Relaxed structures: HfNi2Sb

In HfNi2Sb, every Hf atom was replaced by Ti, Mn or Zr. Each began in the structure of HfNi2Sb, and the atoms and the lattice relaxed within its symmetry.

HfNi2Sb (P63/mmc), relaxed in PBEsol (VASP):
{"group": "P6_3/mmc", "cell": {"a": 4.168, "c": 8.127}, "sites": [["Hf", "2c", "1/3", "2/3", 0.25], ["Ni", "4f", "1/3", "2/3", 0.5961], ["Sb", "2a", 0, 0, 0]]}

TiNi2Sb (P63/mmc), held on the lattice of HfNi2Sb, relaxed in PBEsol (VASP):
{"group": "P6_3/mmc", "cell": {"a": 4.168, "c": 8.127}, "sites": [["Ni", "4f", "1/3", "2/3", 0.5976], ["Sb", "2a", 0, 0, 0], ["Ti", "2c", "1/3", "2/3", 0.25]]}
